Computed properties of Ga4AlPAs4 (R3m)

The starting structure is that of GaAs (F-43m), with 1/5 of the As replaced by P and 1/5 of the Ga replaced by Al in one ordered arrangement.

Method
VASP relaxed the cell in PBEsol, with PBE PAW potentials (Al, P, Ga_d, As), a 450 eV cutoff, Gaussian smearing of 0.02 eV. A copy was also relaxed with the machine-learned potential SevenNet-0+D3(BJ).

Computing times, on virtual CPUs of a shared server
Method | k-points | One run
PBEsol (VASP) | 8×8×8 | 3.4 min on 6 CPUs
SevenNet-0+D3(BJ) | n/a | under 1 s on 1 CPU
One run is the wall time to compute the 10-atom cell from scratch, at fixed geometry with those k-points, plus any analysis of its bands, orbitals and charges, which differs between methods.

The formation energy's elemental references include orthorhombic P.

Properties
Property | PBEsol | SevenNet-0+D3(BJ)
Band gap (eV) | 0.80 | n/a
Formation energy (eV/atom) | −0.349 | −0.354
Volume per atom (Å³) | 22.19 | 22.28
Bulk modulus (GPa) | n/a | 69
Harmonic-mean electron mass (m_e) | 0.059 | n/a
Harmonic-mean hole mass (m_e) | 0.13 | n/a

In PBEsol the gap is direct; the valence edge is mainly As p; the conduction edge is mainly Ga s and As s. mBJ in the program VASP has no result, as it failed a test of convergence.

Stability
At 0 K, SevenNet-0+D3(BJ) finds no imaginary vibration in a supercell of 40 atoms.

Structure
The crystal is trigonal (R3m). Its primitive cell in POSCAR format:
Ga4AlPAs4
1.0
-3.9739 0 0
1.987 3.4415 0
-1.987 -1.1472 -16.2276
Al P Ga As
1 1 4 4
Direct
0.3999 0.6001 0.8002
0.25 0.75 0.2499
0.9992 0.0008 0.0026
0.8009 0.1991 0.5971
0.2017 0.7983 0.3952
0.5984 0.4016 0.2048
0.0495 0.9505 0.8515
0.4504 0.5496 0.6486
0.8513 0.1487 0.4464
0.6488 0.3512 0.0537

Al has 4 As at 2.44 to 2.46 Å.